Trigonal SrGeSe3 from first principles

SrGeSe3 was derived from PbGeO3 (R32; itself made from Al2O3 by substitution) by replacing Pb by Sr, then replacing O by Se.

Method
The geometry is from PBE (420 eV cutoff) under symmetry constraints. Values from the machine-learned potential MACE-MPA-0 and r2SCAN follow a separate relaxation.

Computing times, on virtual CPUs of a shared Intel Xeon (Granite Rapids) server
Method | k-points | One run
PBE | 6×6×6 | 67 s on 1 CPU
r2SCAN | 6×6×6 | 3.4 min on 1 CPU
HSE03 | 3×3×3 | 3.2 min on 2 CPUs
MACE-MPA-0 | n/a | under 1 s on 1 CPU
One run is the wall time to compute the 10-atom cell from scratch, at fixed geometry with those k-points, plus any analysis of its bands, orbitals and charges, which differs between methods.

A machine-learned potential finds that this structure, once disturbed, distorts and gains at least 214 meV per atom. The density of states is a broadened average over interpolated bands, and can be 20% or more from the value at the Fermi level itself. The orbitals' densities at the program's own Fermi level add up to more than the PBE density of states. Two such values in three are over 10% too low, and some by half.

Structure
Trigonal, R32 (No. 155, hexagonal axes), with a = 7.417 Å, c = 17.976 Å
Se 9d (0, 0.7404, 0), 9e (0, 0.3448, 1/2)
Ge 6c (0, 0, 0.0966)
Sr 6c (0, 0, 0.3915)

Properties
Formation energy (eV/atom): PBE gives −0.672, MACE-MPA-0 gives −0.679, r2SCAN gives −0.778
Volume per atom (Å³): PBE gives 28.55, MACE-MPA-0 gives 28.31, r2SCAN gives 27.86
Density of states at E_F (states/eV per atom): PBE gives 0.31, r2SCAN gives 0.13

It has no band gap in PBE, and the states at the Fermi level are mainly Se p.

Stability
At 0 K, MACE-MPA-0 finds a vibration that is very soft or unstable.